Trigonal TaTi2B6 from first principles

TaTi2B6 was modelled from TiB2 (P6/mmm) by replacing 33.3% of the Ti by Ta in an ordered pattern.

Structure relaxed by PBEsol in the program Quantum ESPRESSO. Relaxed separately: the machine-learned potential PET-OMAD-S.

Computing times, on virtual CPUs of a shared server
Method | k-points | One run
PBEsol (Quantum ESPRESSO) | 8×8×8 | 89 s on 2 CPUs
r2SCAN (VASP) | 8×8×8 | not given
PET-OMAD-S | n/a | under 1 s on 1 CPU
One run is the wall time to compute the 9-atom cell from scratch, at fixed geometry with those k-points, plus any analysis of its bands, orbitals and charges, which differs between methods.

The thermal expansion is from quasi-harmonic theory to first order, for the perfect crystal. Against 85 measured crystals, PBEsol's mean coefficient was typically 8% off in insulators and 12% in metals, mostly too low, and one time in ten a quarter off or more. The phonons were computed in supercells, with k-meshes of their own and a smearing of 0.3 eV. The learned potential's expansion is only a rough guide: typically 10% off PBEsol's, and at times a third or more. A metal's electrons add a small part, which the learned potential leaves out. The heat capacity is that of harmonic phonons and any free electrons at the static lattice, with the work of expansion. Against 97 measured crystals, PBEsol's heat capacity was typically 1.5% off, and one time in ten 5% or more.

Formation energy (eV/atom): PBEsol gives −1.027, PET-OMAD-S gives −1.024
Volume per atom (Å³): PBEsol gives 8.60, PET-OMAD-S gives 8.58
Mean linear thermal expansion coefficient at 300 K (10⁻⁶/K): PBEsol gives 4.76, PET-OMAD-S gives 6.12
Heat capacity at constant pressure at 300 K (J/(K·mol of atoms)): PBEsol gives 15.3, PET-OMAD-S gives 15.4

It has no band gap in PBEsol, and the states at the Fermi level are mainly Ti d.

At 0 K, PBEsol finds no imaginary vibration at the zone centre. Its PBEsol energy of mixing from TiB2 and TaB2 in the P6/mmm structure is −37 meV/atom.

The crystal is trigonal, R-3m (No. 166, hexagonal axes), with a = 5.269 Å, c = 9.653 Å. Its sites are B 18g (0, 0.3319, 1/2); Ta 3a (0, 0, 0); Ti 6c (0, 0, 0.333).